Triclinic C4H12P10S8 from first principles

The starting structure is that of C2N5H6O4 (P-1), with O replaced by S and N replaced by P.

How was it computed?
The geometry is from rVV10 (our DFT code, 420 eV cutoff) under symmetry constraints. Single-point runs followed with the hybrid HSE06+D3(BJ) (VASP).

Computing times, on virtual CPUs of a shared Intel Xeon server
Method | k-points | One run
rVV10 (our DFT code) | 4×3×2 | 2.4 min on 1 CPU
r2SCAN+D3(BJ) (our DFT code) | 4×3×2 | 93 s on 1 CPU
HSE06+D3(BJ) (VASP) | 2×2×1 | not given
HSEsol (our DFT code) | 2×2×1 | 1.8 min on 1 CPU
One run is the wall time to compute the 34-atom cell from scratch, at fixed geometry with those k-points, plus any analysis of its bands, orbitals and charges, which differs between methods.

The formation energy's elemental references include diamond-cubic C, orthorhombic P and the S8 molecule.

Where are the atoms?
The crystal is triclinic, P-1 (No. 2), with a = 5.927 Å, b = 8.507 Å, c = 11.828 Å, α = 78.4°, β = 87.3°, γ = 73.8°. Its sites are H 2i (0.060, 0.103, 0.6959), 2i (0.320, 0.739, 0.3617), 2i (0.051, 0.614, 0.3054), 2i (0.203, 0.794, 0.1701), 2i (0.189, 0.285, 0.5252), 2i (0.420, 0.244, 0.4039); C 2i (0.455, 0.087, 0.0023), 2i (0.744, 0.572, 0.0564); P 2i (0.505, 0.164, 0.1295), 2i (0.273, 0.425, 0.0949), 2i (0.323, 0.245, 0.8857), 2i (0.907, 0.389, 0.1502), 2i (0.130, 0.761, 0.2855); S 2i (0.867, 0.178, 0.0838), 2i (0.159, 0.613, 0.6839), 2i (0.475, 0.037, 0.2872), 2i (0.373, 0.344, 0.4842).

What does the calculation predict?
Property | Method and value
Band gap (eV) | rVV10 gives 0.48, HSE06+D3(BJ) gives 0.88
Formation energy (eV/atom) | rVV10 gives 0.006
Volume per atom (Å³) | rVV10 gives 16.50
Bulk modulus (GPa) | rVV10 gives 16

In rVV10 the gap is indirect; the valence edge is mainly C p, P p and S p. The machine-learned potential PET-MAD-S 1.6+D3(BJ) has no result, as it relaxes the crystal to another structure.

What is known of its stability?
At 0 K, rVV10 finds no imaginary vibration at the zone centre, though r2SCAN+D3(BJ) in our DFT code finds a vibration that is very soft or unstable.